Relaxed structures: KTlTe2

In KTlTe2, one Tl atom in 8 was replaced by In, Sn or Pb. All runs used one cell of 32 atoms, in which the atoms and the lattice relaxed.

KTlTe2 (I4/mcm), relaxed in PBEsol (our DFT code):
{"group": "I4/mcm", "cell": {"a": 8.586, "c": 7.272}, "sites": [["K", "4a", 0, 0, 0.25], ["Te", "8h", 0.1863, 0.3137, 0], ["Tl", "4b", 0, 0.5, 0.25]]}

KTlTe2 (I4/mcm), relaxed in BEEF-vdW (VASP):
{"group": "I4/mcm", "cell": {"a": 8.888, "c": 7.654}, "sites": [["K", "4a", 0, 0, 0.25], ["Te", "8h", 0.1809, 0.3191, 0], ["Tl", "4b", 0, 0.5, 0.25]]}

KTlTe2 (I4/mcm), relaxed in r2SCAN+rVV10 (our DFT code):
{"group": "I4/mcm", "cell": {"a": 8.603, "c": 7.43}, "sites": [["K", "4a", 0, 0, 0.25], ["Te", "8h", 0.1828, 0.3172, 0], ["Tl", "4b", 0, 0.5, 0.25]]}

KTlTe2 (I4/mcm), relaxed in HSE06 (VASP):
{"group": "I4/mcm", "cell": {"a": 8.737, "c": 7.487}, "sites": [["K", "4a", 0, 0, 0.25], ["Te", "8h", 0.1778, 0.3222, 0], ["Tl", "4b", 0, 0.5, 0.25]]}

KTlTe2 (I4/mcm), relaxed in HISS (our DFT code):
{"group": "I4/mcm", "cell": {"a": 8.712, "c": 7.459}, "sites": [["K", "4a", 0, 0, 0.25], ["Te", "8h", 0.1762, 0.3238, 0], ["Tl", "4b", 0, 0.5, 0.25]]}

In substituting for Tl in KTlTe2 (I4/mcm), 1 in 8, relaxed in r2SCAN (our DFT code):
{"group": "I-4m2", "cell": {"a": 12.353, "c": 14.988}, "sites": [["In", "2c", 0, 0.5, 0.25], ["K", "8g", 0.2492, 0.2492, 0], ["K", "8h", 0.2496, 0.2504, 0.75], ["Te", "8i", 0, 0.1794, 0.8747], ["Te", "8i", 0, 0.1797, 0.3752], ["Te", "8i", 0, 0.3208, 0.6242], ["Te", "8i", 0, 0.3232, 0.1294], ["Tl", "2a", 0, 0, 0], ["Tl", "2b", 0, 0, 0.5], ["Tl", "2d", 0, 0.5, 0.75], ["Tl", "4e", 0, 0, 0.2504], ["Tl", "4f", 0, 0.5, 0.0013]]}

In substituting for Tl in KTlTe2 (I4/mcm), 1 in 8, relaxed in PBEsol (our DFT code):
{"group": "I-4m2", "cell": {"a": 12.11, "c": 14.699}, "sites": [["In", "2c", 0, 0.5, 0.25], ["K", "8g", 0.249, 0.249, 0], ["K", "8h", 0.2494, 0.2506, 0.75], ["Te", "8i", 0, 0.1842, 0.8745], ["Te", "8i", 0, 0.1848, 0.3752], ["Te", "8i", 0, 0.3159, 0.6241], ["Te", "8i", 0, 0.3183, 0.1295], ["Tl", "2a", 0, 0, 0], ["Tl", "2b", 0, 0, 0.5], ["Tl", "2d", 0, 0.5, 0.75], ["Tl", "4e", 0, 0, 0.2506], ["Tl", "4f", 0, 0.5, 0.0013]]}

In substituting for Tl in KTlTe2 (I4/mcm), 1 in 8, relaxed in BEEF-vdW (VASP):
{"group": "I-4m2", "cell": {"a": 12.567, "c": 15.277}, "sites": [["In", "2c", 0, 0.5, 0.25], ["K", "8g", 0.2491, 0.2491, 0], ["K", "8h", 0.2494, 0.2506, 0.75], ["Te", "8i", 0, 0.1809, 0.8747], ["Te", "8i", 0, 0.1812, 0.3752], ["Te", "8i", 0, 0.3193, 0.6241], ["Te", "8i", 0, 0.3225, 0.1302], ["Tl", "2a", 0, 0, 0], ["Tl", "2b", 0, 0, 0.5], ["Tl", "2d", 0, 0.5, 0.75], ["Tl", "4e", 0, 0, 0.2504], ["Tl", "4f", 0, 0.5, 0.0014]]}

In substituting for Tl in KTlTe2 (I4/mcm), 1 in 8, relaxed in r2SCAN+rVV10 (our DFT code):
{"group": "I-4m2", "cell": {"a": 12.165, "c": 14.838}, "sites": [["In", "2c", 0, 0.5, 0.25], ["K", "8g", 0.2491, 0.2491, 0], ["K", "8h", 0.2494, 0.2506, 0.75], ["Te", "8i", 0, 0.1827, 0.8747], ["Te", "8i", 0, 0.1829, 0.3752], ["Te", "8i", 0, 0.3175, 0.6243], ["Te", "8i", 0, 0.32, 0.1292], ["Tl", "2a", 0, 0, 0], ["Tl", "2b", 0, 0, 0.5], ["Tl", "2d", 0, 0.5, 0.75], ["Tl", "4e", 0, 0, 0.2504], ["Tl", "4f", 0, 0.5, 0.0011]]}

In substituting for Tl in KTlTe2 (I4/mcm), 1 in 8, relaxed in HSE06 (VASP):
{"group": "I-4m2", "cell": {"a": 12.356, "c": 14.949}, "sites": [["In", "2c", 0, 0.5, 0.25], ["K", "8g", 0.2493, 0.2493, 0], ["K", "8h", 0.2496, 0.2504, 0.75], ["Te", "8i", 0, 0.1777, 0.8747], ["Te", "8i", 0, 0.1781, 0.3751], ["Te", "8i", 0, 0.3226, 0.6242], ["Te", "8i", 0, 0.3244, 0.1289], ["Tl", "2a", 0, 0, 0], ["Tl", "2b", 0, 0, 0.5], ["Tl", "2d", 0, 0.5, 0.75], ["Tl", "4e", 0, 0, 0.2504], ["Tl", "4f", 0, 0.5, 0.0014]]}

In substituting for Tl in KTlTe2 (I4/mcm), 1 in 8, relaxed in HISS (our DFT code):
{"group": "I-4m2", "cell": {"a": 12.323, "c": 14.891}, "sites": [["In", "2c", 0, 0.5, 0.25], ["K", "8g", 0.2493, 0.2493, 0], ["K", "8h", 0.2496, 0.2504, 0.75], ["Te", "8i", 0, 0.1762, 0.8748], ["Te", "8i", 0, 0.1763, 0.3751], ["Te", "8i", 0, 0.3242, 0.6243], ["Te", "8i", 0, 0.3257, 0.1285], ["Tl", "2a", 0, 0, 0], ["Tl", "2b", 0, 0, 0.5], ["Tl", "2d", 0, 0.5, 0.75], ["Tl", "4e", 0, 0, 0.2503], ["Tl", "4f", 0, 0.5, 0.0013]]}

Sn substituting for Tl in KTlTe2 (I4/mcm), 1 in 8, relaxed in r2SCAN (our DFT code):
{"group": "I-4m2", "cell": {"a": 12.343, "c": 14.94}, "sites": [["K", "8g", 0.2485, 0.2485, 0.5], ["K", "8h", 0.2465, 0.2535, 0.75], ["Sn", "2c", 0, 0.5, 0.25], ["Te", "8i", 0, 0.1821, 0.3739], ["Te", "8i", 0, 0.1828, 0.8765], ["Te", "8i", 0, 0.3176, 0.6244], ["Te", "8i", 0, 0.322, 0.1328], ["Tl", "2a", 0, 0, 0], ["Tl", "2b", 0, 0, 0.5], ["Tl", "2d", 0, 0.5, 0.75], ["Tl", "4e", 0, 0, 0.2493], ["Tl", "4f", 0, 0.5, 0.5012]]}

Sn substituting for Tl in KTlTe2 (I4/mcm), 1 in 8, relaxed in PBEsol (our DFT code):
{"group": "I-4m2", "cell": {"a": 12.103, "c": 14.633}, "sites": [["K", "8g", 0.2489, 0.2489, 0.5], ["K", "8h", 0.2467, 0.2533, 0.75], ["Sn", "2c", 0, 0.5, 0.25], ["Te", "8i", 0, 0.1871, 0.3735], ["Te", "8i", 0, 0.188, 0.8764], ["Te", "8i", 0, 0.3126, 0.6244], ["Te", "8i", 0, 0.3167, 0.132], ["Tl", "2a", 0, 0, 0], ["Tl", "2b", 0, 0, 0.5], ["Tl", "2d", 0, 0.5, 0.75], ["Tl", "4e", 0, 0, 0.2491], ["Tl", "4f", 0, 0.5, 0.5012]]}

Sn substituting for Tl in KTlTe2 (I4/mcm), 1 in 8, relaxed in BEEF-vdW (VASP):
{"group": "I-4m2", "cell": {"a": 12.561, "c": 15.226}, "sites": [["K", "8g", 0.2491, 0.2491, 0.5], ["K", "8h", 0.2465, 0.2535, 0.75], ["Sn", "2c", 0, 0.5, 0.25], ["Te", "8i", 0, 0.1837, 0.374], ["Te", "8i", 0, 0.1846, 0.8765], ["Te", "8i", 0, 0.3154, 0.6242], ["Te", "8i", 0, 0.3213, 0.134], ["Tl", "2a", 0, 0, 0], ["Tl", "2b", 0, 0, 0.5], ["Tl", "2d", 0, 0.5, 0.75], ["Tl", "4e", 0, 0, 0.2494], ["Tl", "4f", 0, 0.5, 0.5015]]}

Sn substituting for Tl in KTlTe2 (I4/mcm), 1 in 8, relaxed in r2SCAN+rVV10 (our DFT code):
{"group": "I-4m2", "cell": {"a": 12.161, "c": 14.791}, "sites": [["K", "8g", 0.2489, 0.2489, 0.5], ["K", "8h", 0.2468, 0.2532, 0.75], ["Sn", "2c", 0, 0.5, 0.25], ["Te", "8i", 0, 0.1852, 0.3739], ["Te", "8i", 0, 0.186, 0.8766], ["Te", "8i", 0, 0.3144, 0.6245], ["Te", "8i", 0, 0.3189, 0.1321], ["Tl", "2a", 0, 0, 0], ["Tl", "2b", 0, 0, 0.5], ["Tl", "2d", 0, 0.5, 0.75], ["Tl", "4e", 0, 0, 0.2493], ["Tl", "4f", 0, 0.5, 0.5015]]}

Sn substituting for Tl in KTlTe2 (I4/mcm), 1 in 8, relaxed in HSE06 (VASP):
{"group": "I-4m2", "cell": {"a": 12.344, "c": 14.88}, "sites": [["K", "8g", 0.2483, 0.2483, 0.5], ["K", "8h", 0.2464, 0.2536, 0.75], ["Sn", "2c", 0, 0.5, 0.25], ["Te", "8i", 0, 0.1808, 0.3736], ["Te", "8i", 0, 0.1813, 0.8764], ["Te", "8i", 0, 0.3192, 0.6242], ["Te", "8i", 0, 0.3229, 0.1328], ["Tl", "2a", 0, 0, 0], ["Tl", "2b", 0, 0, 0.5], ["Tl", "2d", 0, 0.5, 0.75], ["Tl", "4e", 0, 0, 0.2494], ["Tl", "4f", 0, 0.5, 0.5007]]}

Pb substituting for Tl in KTlTe2 (I4/mcm), 1 in 8, spin-polarized, relaxed in r2SCAN (our DFT code):
{"group": "I-4m2", "cell": {"a": 12.355, "c": 14.982}, "sites": [["K", "8g", 0.2487, 0.2487, 0.5], ["K", "8h", 0.2487, 0.2513, 0.75], ["Pb", "2c", 0, 0.5, 0.25], ["Te", "8i", 0, 0.1806, 0.3748], ["Te", "8i", 0, 0.1812, 0.8767], ["Te", "8i", 0, 0.3152, 0.1205], ["Te", "8i", 0, 0.3195, 0.6248], ["Tl", "2a", 0, 0, 0], ["Tl", "2b", 0, 0, 0.5], ["Tl", "2d", 0, 0.5, 0.75], ["Tl", "4e", 0, 0, 0.249], ["Tl", "4f", 0, 0.5, 0.5008]]}

Pb substituting for Tl in KTlTe2 (I4/mcm), 1 in 8, spin-polarized, relaxed in PBEsol (our DFT code):
{"group": "I-4m2", "cell": {"a": 12.116, "c": 14.651}, "sites": [["K", "8g", 0.2481, 0.2481, 0.5], ["K", "8h", 0.2487, 0.2513, 0.75], ["Pb", "2c", 0, 0.5, 0.25], ["Te", "8i", 0, 0.1858, 0.3745], ["Te", "8i", 0, 0.1872, 0.8777], ["Te", "8i", 0, 0.3104, 0.1204], ["Te", "8i", 0, 0.314, 0.6247], ["Tl", "2a", 0, 0, 0], ["Tl", "2b", 0, 0, 0.5], ["Tl", "2d", 0, 0.5, 0.75], ["Tl", "4e", 0, 0, 0.2483], ["Tl", "4f", 0, 0.5, 0.5012]]}

Pb substituting for Tl in KTlTe2 (I4/mcm), 1 in 8, spin-polarized, relaxed in BEEF-vdW (VASP):
{"group": "I-4m2", "cell": {"a": 12.576, "c": 15.265}, "sites": [["K", "8g", 0.2484, 0.2484, 0.5], ["K", "8h", 0.2487, 0.2513, 0.75], ["Pb", "2c", 0, 0.5, 0.25], ["Te", "8i", 0, 0.1823, 0.3746], ["Te", "8i", 0, 0.183, 0.877], ["Te", "8i", 0, 0.3143, 0.1213], ["Te", "8i", 0, 0.3179, 0.6247], ["Tl", "2a", 0, 0, 0], ["Tl", "2b", 0, 0, 0.5], ["Tl", "2d", 0, 0.5, 0.75], ["Tl", "4e", 0, 0, 0.2488], ["Tl", "4f", 0, 0.5, 0.5008]]}

Pb substituting for Tl in KTlTe2 (I4/mcm), 1 in 8, spin-polarized, relaxed in r2SCAN+rVV10 (our DFT code):
{"group": "I-4m2", "cell": {"a": 12.174, "c": 14.827}, "sites": [["K", "8g", 0.2486, 0.2486, 0.5], ["K", "8h", 0.2489, 0.2511, 0.75], ["Pb", "2c", 0, 0.5, 0.25], ["Te", "8i", 0, 0.1838, 0.3747], ["Te", "8i", 0, 0.1846, 0.8769], ["Te", "8i", 0, 0.3121, 0.1206], ["Te", "8i", 0, 0.3162, 0.6248], ["Tl", "2a", 0, 0, 0], ["Tl", "2b", 0, 0, 0.5], ["Tl", "2d", 0, 0.5, 0.75], ["Tl", "4e", 0, 0, 0.2488], ["Tl", "4f", 0, 0.5, 0.5009]]}

Pb substituting for Tl in KTlTe2 (I4/mcm), 1 in 8, spin-polarized, relaxed in HSE06 (VASP):
{"group": "I-4m2", "cell": {"a": 12.351, "c": 14.944}, "sites": [["K", "8g", 0.2487, 0.2487, 0.5], ["K", "8h", 0.2488, 0.2512, 0.75], ["Pb", "2c", 0, 0.5, 0.25], ["Te", "8i", 0, 0.1788, 0.3747], ["Te", "8i", 0, 0.1794, 0.8768], ["Te", "8i", 0, 0.3161, 0.1198], ["Te", "8i", 0, 0.3215, 0.6248], ["Tl", "2a", 0, 0, 0], ["Tl", "2b", 0, 0, 0.5], ["Tl", "2d", 0, 0.5, 0.75], ["Tl", "4e", 0, 0, 0.2488], ["Tl", "4f", 0, 0.5, 0.5004]]}

Pb substituting for Tl in KTlTe2 (I4/mcm), 1 in 8, spin-polarized, relaxed in HISS (our DFT code):
{"group": "I-4m2", "cell": {"a": 12.332, "c": 14.908}, "sites": [["K", "8g", 0.2485, 0.2485, 0.5], ["K", "8h", 0.2489, 0.2511, 0.75], ["Pb", "2c", 0, 0.5, 0.25], ["Te", "8i", 0, 0.1766, 0.3748], ["Te", "8i", 0, 0.1772, 0.8764], ["Te", "8i", 0, 0.3175, 0.1191], ["Te", "8i", 0, 0.3236, 0.625], ["Tl", "2a", 0, 0, 0], ["Tl", "2b", 0, 0, 0.5], ["Tl", "2d", 0, 0.5, 0.75], ["Tl", "4e", 0, 0, 0.2489], ["Tl", "4f", 0, 0.5, 0.5002]]}
